Relaxed structures: Ti2ZnN

Biaxial strain was applied to Ti2ZnN in the (0001) plane. Positive strain is tensile. The atoms and the rest of the lattice relaxed, so that the only stress is the imposed one.

Ti2ZnN (P63/mmc), relaxed in TM (VASP):
{"group": "P6_3/mmc", "cell": {"a": 2.996, "c": 13.306}, "sites": [["N", "2a", 0, 0, 0], ["Ti", "4f", "1/3", "2/3", 0.5853], ["Zn", "2c", "1/3", "2/3", 0.25]]}

Ti2ZnN (P63/mmc), relaxed in LDA (SIESTA):
{"group": "P6_3/mmc", "cell": {"a": 2.955, "c": 13.101}, "sites": [["N", "2a", 0, 0, 0], ["Ti", "4f", "1/3", "2/3", 0.5853], ["Zn", "2c", "1/3", "2/3", 0.25]]}

Ti2ZnN (P63/mmc), -1% biaxial strain in the (0001) plane, relaxed in AM05 (VASP):
{"group": "P6_3/mmc", "cell": {"a": 2.956, "c": 13.353}, "sites": [["N", "2a", 0, 0, 0], ["Ti", "4f", "1/3", "2/3", 0.5846], ["Zn", "2c", "1/3", "2/3", 0.25]]}

Ti2ZnN (P63/mmc), -1% biaxial strain in the (0001) plane, relaxed in TM (VASP):
{"group": "P6_3/mmc", "cell": {"a": 2.966, "c": 13.411}, "sites": [["N", "2a", 0, 0, 0], ["Ti", "4f", "1/3", "2/3", 0.5858], ["Zn", "2c", "1/3", "2/3", 0.25]]}

Ti2ZnN (P63/mmc), -1% biaxial strain in the (0001) plane, relaxed in r2SCAN+rVV10 (our DFT code):
{"group": "P6_3/mmc", "cell": {"a": 2.966, "c": 13.366}, "sites": [["N", "2a", 0, 0, 0], ["Ti", "4f", "1/3", "2/3", 0.5852], ["Zn", "2c", "1/3", "2/3", 0.25]]}

Ti2ZnN (P63/mmc), -1% biaxial strain in the (0001) plane, relaxed in HSE06 (our DFT code):
{"group": "P6_3/mmc", "cell": {"a": 2.966, "c": 13.43}, "sites": [["N", "2a", 0, 0, 0], ["Ti", "4f", "1/3", "2/3", 0.5833], ["Zn", "2c", "1/3", "2/3", 0.25]]}

Ti2ZnN (P63/mmc), +1% biaxial strain in the (0001) plane, relaxed in AM05 (VASP):
{"group": "P6_3/mmc", "cell": {"a": 3.016, "c": 13.174}, "sites": [["N", "2a", 0, 0, 0], ["Ti", "4f", "1/3", "2/3", 0.5838], ["Zn", "2c", "1/3", "2/3", 0.25]]}

Ti2ZnN (P63/mmc), +1% biaxial strain in the (0001) plane, relaxed in TM (VASP):
{"group": "P6_3/mmc", "cell": {"a": 3.026, "c": 13.209}, "sites": [["N", "2a", 0, 0, 0], ["Ti", "4f", "1/3", "2/3", 0.585], ["Zn", "2c", "1/3", "2/3", 0.25]]}

Ti2ZnN (P63/mmc), +1% biaxial strain in the (0001) plane, relaxed in r2SCAN+rVV10 (our DFT code):
{"group": "P6_3/mmc", "cell": {"a": 3.026, "c": 13.199}, "sites": [["N", "2a", 0, 0, 0], ["Ti", "4f", "1/3", "2/3", 0.5845], ["Zn", "2c", "1/3", "2/3", 0.25]]}

Ti2ZnN (P63/mmc), +1% biaxial strain in the (0001) plane, relaxed in HSE06 (our DFT code):
{"group": "P6_3/mmc", "cell": {"a": 3.026, "c": 13.311}, "sites": [["N", "2a", 0, 0, 0], ["Ti", "4f", "1/3", "2/3", 0.5827], ["Zn", "2c", "1/3", "2/3", 0.25]]}

Ti2ZnN (P63/mmc), +2% biaxial strain in the (0001) plane, relaxed in AM05 (VASP):
{"group": "P6_3/mmc", "cell": {"a": 3.046, "c": 13.108}, "sites": [["N", "2a", 0, 0, 0], ["Ti", "4f", "1/3", "2/3", 0.5835], ["Zn", "2c", "1/3", "2/3", 0.25]]}

Ti2ZnN (P63/mmc), +2% biaxial strain in the (0001) plane, relaxed in TM (VASP):
{"group": "P6_3/mmc", "cell": {"a": 3.056, "c": 13.141}, "sites": [["N", "2a", 0, 0, 0], ["Ti", "4f", "1/3", "2/3", 0.5847], ["Zn", "2c", "1/3", "2/3", 0.25]]}

Ti2ZnN (P63/mmc), +2% biaxial strain in the (0001) plane, relaxed in r2SCAN+rVV10 (our DFT code):
{"group": "P6_3/mmc", "cell": {"a": 3.056, "c": 13.134}, "sites": [["N", "2a", 0, 0, 0], ["Ti", "4f", "1/3", "2/3", 0.5842], ["Zn", "2c", "1/3", "2/3", 0.25]]}

Ti2ZnN (P63/mmc), +2% biaxial strain in the (0001) plane, relaxed in HSE06 (our DFT code):
{"group": "P6_3/mmc", "cell": {"a": 3.056, "c": 13.255}, "sites": [["N", "2a", 0, 0, 0], ["Ti", "4f", "1/3", "2/3", 0.5824], ["Zn", "2c", "1/3", "2/3", 0.25]]}

Ti2ZnN (P63/mmc), +2% biaxial strain in the (0001) plane, relaxed in HISS (our DFT code):
{"group": "P6_3/mmc", "cell": {"a": 3.041, "c": 13.217}, "sites": [["N", "2a", 0, 0, 0], ["Ti", "4f", "1/3", "2/3", 0.5827], ["Zn", "2c", "1/3", "2/3", 0.25]]}

Ti2ZnN (P63/mmc), +2% biaxial strain in the (0001) plane, relaxed in LDA (SIESTA):
{"group": "P6_3/mmc", "cell": {"a": 3.014, "c": 12.928}, "sites": [["N", "2a", 0, 0, 0], ["Ti", "4f", "1/3", "2/3", 0.5847], ["Zn", "2c", "1/3", "2/3", 0.25]]}

Ti2ZnN (P63/mmc), +2% biaxial strain in the (0001) plane, other dimensions held, relaxed in AM05 (VASP):
{"group": "P6_3/mmc", "cell": {"a": 3.046, "c": 13.253}, "sites": [["N", "2a", 0, 0, 0], ["Ti", "4f", "1/3", "2/3", 0.5829], ["Zn", "2c", "1/3", "2/3", 0.25]]}

Ti2ZnN (P63/mmc), +2% biaxial strain in the (0001) plane, other dimensions held, relaxed in TM (VASP):
{"group": "P6_3/mmc", "cell": {"a": 3.056, "c": 13.308}, "sites": [["N", "2a", 0, 0, 0], ["Ti", "4f", "1/3", "2/3", 0.584], ["Zn", "2c", "1/3", "2/3", 0.25]]}

Ti2ZnN (P63/mmc), +2% biaxial strain in the (0001) plane, other dimensions held, relaxed in r2SCAN+rVV10 (our DFT code):
{"group": "P6_3/mmc", "cell": {"a": 3.056, "c": 13.272}, "sites": [["N", "2a", 0, 0, 0], ["Ti", "4f", "1/3", "2/3", 0.5837], ["Zn", "2c", "1/3", "2/3", 0.25]]}

Ti2ZnN (P63/mmc), +2% biaxial strain in the (0001) plane, other dimensions held, relaxed in HSE06 (our DFT code):
{"group": "P6_3/mmc", "cell": {"a": 3.056, "c": 13.368}, "sites": [["N", "2a", 0, 0, 0], ["Ti", "4f", "1/3", "2/3", 0.582], ["Zn", "2c", "1/3", "2/3", 0.25]]}
